Relaxed structures: Hf2ZrTaS8

One point defect at a time was put into Hf2ZrTaS8: S vacancy (next to 2 Hf and 1 Zr); Zr-on-Hf antisite. The perfect cell has 36 atoms. Its lattice was held, and the atoms relaxed.

A neutral S vacancy (next to 2 Hf and 1 Zr) in Hf2ZrTaS8 (C2/m), 36-atom cell, relaxed in r2SCAN+D3(BJ):
35
Lattice="-5.8741 0 6.1743 5.8787 0 6.1783 -5.8764 10.6964 -0.002" pbc="T T T"
Zr 0.192 0 0.253
S -1.429 1.775 0.975
S -4.434 7.132 2.012
S 1.556 0 2.206
Hf -0.044 1.817 3.139
Hf -0.05 5.29 3.086
Hf -5.921 8.879 3.137
S -1.57 3.563 4.088
S -7.446 7.133 4.086
S -1.43 7.195 4.127
S -1.501 0 4.197
S -4.465 1.798 5.139
S -4.43 5.298 5.147
S 1.447 5.398 5.149
S 1.459 1.724 5.159
S -4.417 8.972 5.157
Ta -0.028 0 6.129
Zr -0.049 3.576 6.119
Zr -5.926 7.12 6.117
Ta -5.897 3.631 6.194
Ta -0.02 7.066 6.196
S -7.387 5.266 7.169
S -1.51 5.43 7.171
S -1.427 8.921 7.152
S -1.429 1.718 7.285
S -7.306 8.979 7.283
S 1.406 0 8.244
S -4.432 3.565 8.188
S 1.544 3.668 8.189
S -4.332 7.028 8.187
Hf -5.681 8.7 9.149
Hf 0.195 1.996 9.151
Hf -0.047 5.406 9.262
S -1.428 3.501 10.304
S -4.463 8.898 11.315

A neutral S vacancy (next to 2 Hf and 1 Zr) in Hf2ZrTaS8 (C2/m), 36-atom cell, relaxed in rVV10:
35
Lattice="-5.8617 0 6.2417 5.8671 0 6.2466 -5.8644 10.8138 -0.0024" pbc="T T T"
Zr 0.198 0 0.261
S -1.45 1.79 0.988
S -4.402 7.209 2.034
S 1.581 0 2.23
Hf -0.052 5.346 3.119
Hf -0.043 1.836 3.178
Hf -5.907 8.977 3.176
S -1.588 3.602 4.137
S -7.452 7.212 4.135
S -1.522 0 4.24
S -1.453 7.275 4.172
S 1.483 1.745 5.218
S -4.439 1.813 5.195
S -4.399 5.355 5.203
S 1.465 5.458 5.206
S -4.381 9.068 5.216
Ta -0.027 0 6.193
Zr -0.047 3.62 6.183
Zr -5.911 7.194 6.181
Ta -5.889 3.665 6.263
Ta -0.025 7.149 6.266
S -7.395 5.328 7.246
S -1.53 5.486 7.249
S -1.447 9.024 7.232
S -1.449 1.741 7.358
S -7.313 9.073 7.355
S 1.425 0 8.335
S -4.399 3.605 8.278
S 1.561 3.705 8.278
S -4.304 7.109 8.276
Hf -5.671 8.8 9.248
Hf 0.193 2.014 9.25
Hf -0.049 5.468 9.363
S -1.45 3.539 10.416
S -4.436 9.001 11.439

A neutral S vacancy (next to 2 Hf and 1 Zr) in Hf2ZrTaS8 (C2/m), 36-atom cell, relaxed in r2SCAN+D3(BJ)-ATM:
35
Lattice="-5.9134 0 6.1811 5.9183 0 6.1853 -5.9159 10.7085 -0.0021" pbc="T T T"
Zr 0.196 0 0.255
S -1.427 1.776 0.976
S -4.475 7.141 2.015
S 1.555 0 2.21
Hf -0.046 1.82 3.143
Hf -0.05 5.296 3.089
Hf -5.962 8.888 3.141
S -1.571 3.567 4.092
S -7.487 7.141 4.09
S -1.427 7.204 4.131
S -1.501 0 4.203
S -4.503 1.8 5.144
S 1.456 1.727 5.165
S -4.469 5.304 5.152
S 1.447 5.404 5.154
S -4.46 8.982 5.163
Ta -0.029 0 6.137
Zr -0.051 3.581 6.126
Zr -5.967 7.128 6.124
Ta -5.935 3.637 6.2
Ta -0.02 7.072 6.202
S -7.427 5.271 7.177
S -1.511 5.438 7.179
S -1.425 8.932 7.159
S -1.428 1.719 7.296
S -7.344 8.989 7.293
S -4.472 3.568 8.198
S 1.547 3.676 8.197
S -4.369 7.032 8.194
S 1.406 0 8.254
Hf 0.201 2.001 9.161
Hf -5.715 8.707 9.158
Hf -0.048 5.413 9.272
S -1.425 3.505 10.314
S -4.501 8.908 11.327

A neutral Zr-on-Hf antisite in Hf2ZrTaS8 (C2/m), 36-atom cell, relaxed in r2SCAN+D3(BJ):
36
Lattice="-5.8741 0 6.1743 5.8787 0 6.1783 -5.8764 10.6964 -0.002" pbc="T T T"
S -1.476 1.846 0.989
S -4.421 7.127 2.001
S -4.391 10.677 2.065
Zr 0.001 1.783 3.088
Hf -5.875 5.341 3.097
Hf 0.001 5.351 3.093
Hf -5.875 8.911 3.081
S -1.483 3.585 4.11
S -7.349 7.128 4.099
S -1.453 7.135 4.174
S -7.346 10.675 4.179
S 1.479 1.719 5.187
S -4.414 1.845 5.165
S -4.416 5.288 5.163
S 1.468 5.413 5.163
S -4.414 8.979 5.159
Ta 0.002 0.015 6.153
Ta -5.874 3.551 6.197
Zr 0.003 3.573 6.174
Zr -5.874 7.131 6.174
Ta 0.002 7.131 6.176
Zr 0.002 10.689 6.178
S -1.458 1.72 7.185
S -7.334 5.283 7.189
S -1.457 5.415 7.191
S -1.463 8.849 7.19
S -7.333 8.974 7.186
S 1.457 0.002 8.183
S -4.402 3.587 8.169
S -4.4 7.134 8.25
S 1.478 3.565 8.255
Hf 0.003 1.783 9.264
Hf -5.873 8.921 9.251
S -1.471 0 10.273
S -1.45 3.564 10.346
S -4.413 8.847 11.336

A neutral Zr-on-Hf antisite in Hf2ZrTaS8 (C2/m), 36-atom cell, relaxed in rVV10:
36
Lattice="-5.8617 0 6.2417 5.8671 0 6.2466 -5.8644 10.8138 -0.0024" pbc="T T T"
Zr -5.864 10.808 0
S -1.495 1.863 1.002
S -4.388 7.206 2.024
S -4.362 10.797 2.086
Zr 0.001 1.802 3.122
Hf -5.863 5.399 3.131
Hf 0 5.409 3.127
Hf -5.862 9.009 3.114
S -7.353 7.207 4.146
S -1.499 3.621 4.156
S -1.474 7.213 4.218
S -7.354 10.795 4.222
S 1.498 1.742 5.242
S -4.382 1.862 5.222
S -4.384 5.349 5.219
S 1.487 5.468 5.22
S -4.382 9.075 5.216
Ta 0.002 0.015 6.219
Zr 0.003 3.611 6.241
Zr -5.862 7.209 6.242
Ta 0.003 7.209 6.244
Ta -5.861 3.59 6.267
S -1.477 1.743 7.264
S -7.341 5.344 7.267
S -1.475 5.471 7.27
S -1.482 8.95 7.268
S -7.34 9.069 7.264
S 1.478 0.001 8.274
S -4.369 3.624 8.262
S 1.495 3.604 8.343
S -4.37 7.212 8.337
Hf 0.004 1.802 9.366
Hf -5.861 9.019 9.352
S -1.487 0 10.389
S -1.469 3.603 10.459
S -4.381 8.948 11.461

A neutral Zr-on-Hf antisite in Hf2ZrTaS8 (C2/m), 36-atom cell, relaxed in r2SCAN+D3(BJ)-ATM:
36
Lattice="-5.9134 0 6.1811 5.9183 0 6.1853 -5.9159 10.7085 -0.0021" pbc="T T T"
S -1.476 1.849 0.99
S -4.461 7.135 2.003
S -4.431 10.689 2.067
Zr 0.001 1.785 3.092
Hf -5.915 5.347 3.101
Hf 0.001 5.357 3.096
Hf -5.914 8.921 3.085
S -1.483 3.589 4.114
S -7.388 7.136 4.103
S -1.452 7.143 4.178
S -7.384 10.687 4.184
S 1.478 1.721 5.193
S -4.454 1.847 5.171
S -4.455 5.294 5.168
S 1.467 5.419 5.168
S -4.454 8.99 5.165
Ta 0.002 0.015 6.161
Ta -5.913 3.555 6.204
Zr 0.003 3.577 6.181
Zr -5.913 7.139 6.181
Ta 0.002 7.139 6.183
Zr 0.002 10.701 6.185
S -1.457 1.722 7.193
S -7.373 5.288 7.197
S -1.456 5.421 7.2
S -1.463 8.859 7.198
S -7.371 8.984 7.194
S 1.457 0.002 8.192
S -4.442 3.591 8.178
S 1.477 3.569 8.265
S -4.439 7.142 8.259
Hf 0.004 1.785 9.275
Hf -5.912 8.931 9.261
S -1.47 0 10.285
S -1.449 3.568 10.357
S -4.453 8.857 11.348
